Relaxed structures: Sc15RuN16

A second Ru atom was put on Sc sites at different distances from the first, in Ru-doped ScN. All runs used one cell of 32 atoms, in which the atoms and the lattice relaxed.

Sc15RuN16 (Im-3m), spin-polarized, relaxed in r2SCAN:
{"group": "Im-3m", "cell": {"a": 8.948}, "sites": [["N", "8c", 0.25, 0.25, 0.25], ["N", "12d", 0, 0.25, 0.5], ["N", "12e", 0, 0, 0.2489], ["Ru", "2a", 0, 0, 0], ["Sc", "6b", 0, 0, 0.5], ["Sc", "24h", 0, 0.2487, 0.2487]]}

Sc15RuN16 (Im-3m), spin-polarized, relaxed in PBEsol:
{"group": "Im-3m", "cell": {"a": 8.882}, "sites": [["N", "8c", 0.25, 0.25, 0.25], ["N", "12d", 0, 0.25, 0.5], ["N", "12e", 0, 0, 0.2484], ["Ru", "2a", 0, 0, 0], ["Sc", "6b", 0, 0, 0.5], ["Sc", "24h", 0, 0.2487, 0.2487]]}

Sc7RuN8 (Fmmm), close pair, spin-polarized, relaxed in r2SCAN:
{"group": "Fmmm", "cell": {"a": 8.919, "b": 12.576, "c": 12.597}, "sites": [["N", "8h", 0, 0.1216, 0], ["N", "8h", 0, 0.1255, 0.5], ["N", "16j", 0.25, 0.25, 0.1249], ["N", "16m", 0, 0.1246, 0.2491], ["N", "16n", 0.249, 0, 0.375], ["Ru", "8i", 0, 0, 0.1226], ["Sc", "8i", 0, 0, 0.3739], ["Sc", "16k", 0.25, 0.1236, 0.25], ["Sc", "16m", 0, 0.2492, 0.125], ["Sc", "16o", 0.2474, 0.1231, 0]]}

Sc7RuN8 (Fmmm), close pair, spin-polarized, relaxed in PBEsol:
{"group": "Fmmm", "cell": {"a": 8.833, "b": 12.461, "c": 12.532}, "sites": [["N", "8h", 0, 0.1185, 0], ["N", "8h", 0, 0.1254, 0.5], ["N", "16j", 0.25, 0.25, 0.1245], ["N", "16m", 0, 0.1253, 0.2499], ["N", "16n", 0.2497, 0, 0.1257], ["Ru", "8i", 0, 0, 0.1281], ["Sc", "8i", 0, 0, 0.3737], ["Sc", "16k", 0.25, 0.1238, 0.25], ["Sc", "16m", 0, 0.249, 0.1248], ["Sc", "16o", 0.2464, 0.1229, 0]]}

Sc7RuN8 (P4/mmm), far pair, spin-polarized, relaxed in r2SCAN:
{"group": "P4/mmm", "cell": {"a": 6.302, "c": 4.451}, "sites": [["N", "1b", 0, 0, 0.5], ["N", "1d", 0.5, 0.5, 0.5], ["N", "2e", 0, 0.5, 0.5], ["N", "4j", 0.2497, 0.2497, 0], ["Ru", "1a", 0, 0, 0], ["Sc", "1c", 0.5, 0.5, 0], ["Sc", "2f", 0, 0.5, 0], ["Sc", "4k", 0.2477, 0.2477, 0.5]]}

Sc7RuN8 (P4/mmm), far pair, spin-polarized, relaxed in PBEsol:
{"group": "P4/mmm", "cell": {"a": 6.25, "c": 4.425}, "sites": [["N", "1b", 0, 0, 0.5], ["N", "1d", 0.5, 0.5, 0.5], ["N", "2e", 0, 0.5, 0.5], ["N", "4j", 0.249, 0.249, 0], ["Ru", "1a", 0, 0, 0], ["Sc", "1c", 0.5, 0.5, 0], ["Sc", "2f", 0, 0.5, 0], ["Sc", "4k", 0.2476, 0.2476, 0.5]]}
